Relaxed structures: Sn3GeO8

A uniaxial stress strained Sn3GeO8 along [001]. Positive strain is tensile. Indices refer to the conventional cell of the ordered crystal (Cmmm). On the tetragonal axes of the simpler crystal in which Ge and Sn aren't told apart, [001] is of the type <001>. The atoms and the rest of the lattice relaxed, so that the only stress is the imposed one.

Sn3GeO8 (Cmmm), -1% uniaxial strain along [001], relaxed in PBE (Quantum ESPRESSO):
{"group": "Cmmm", "cell": {"a": 6.72, "b": 6.743, "c": 6.257}, "sites": [["Ge", "2a", 0, 0, 0], ["O", "4g", 0.2073, 0.5, 0], ["O", "4h", 0.1927, 0.5, 0.5], ["O", "8n", 0, 0.1873, 0.2338], ["Sn", "2d", 0, 0, 0.5], ["Sn", "4l", 0, 0.5, 0.2436]]}

Sn3GeO8 (Cmmm), -2% uniaxial strain along [001], relaxed in PBE (Quantum ESPRESSO):
{"group": "Cmmm", "cell": {"a": 6.749, "b": 6.765, "c": 6.194}, "sites": [["Ge", "2a", 0, 0, 0], ["O", "4g", 0.2074, 0.5, 0], ["O", "4h", 0.1931, 0.5, 0.5], ["O", "8n", 0, 0.1874, 0.2337], ["Sn", "2d", 0, 0, 0.5], ["Sn", "4l", 0, 0.5, 0.2437]]}

Sn3GeO8 (Cmmm), -3% uniaxial strain along [001], relaxed in PBE (Quantum ESPRESSO):
{"group": "Cmmm", "cell": {"a": 6.777, "b": 6.787, "c": 6.13}, "sites": [["Ge", "2a", 0, 0, 0], ["O", "4g", 0.2074, 0.5, 0], ["O", "4h", 0.1935, 0.5, 0.5], ["O", "8n", 0, 0.1875, 0.2335], ["Sn", "2d", 0, 0, 0.5], ["Sn", "4l", 0, 0.5, 0.2439]]}

Sn3GeO8 (Cmmm), -3% uniaxial strain along [001], other dimensions held, relaxed in PBE (Quantum ESPRESSO):
{"group": "Cmmm", "cell": {"a": 6.693, "b": 6.721, "c": 6.13}, "sites": [["Ge", "2a", 0, 0, 0], ["O", "4g", 0.2086, 0.5, 0], ["O", "4h", 0.1938, 0.5, 0.5], ["O", "8n", 0, 0.1882, 0.2336], ["Sn", "2d", 0, 0, 0.5], ["Sn", "4l", 0, 0.5, 0.2437]]}
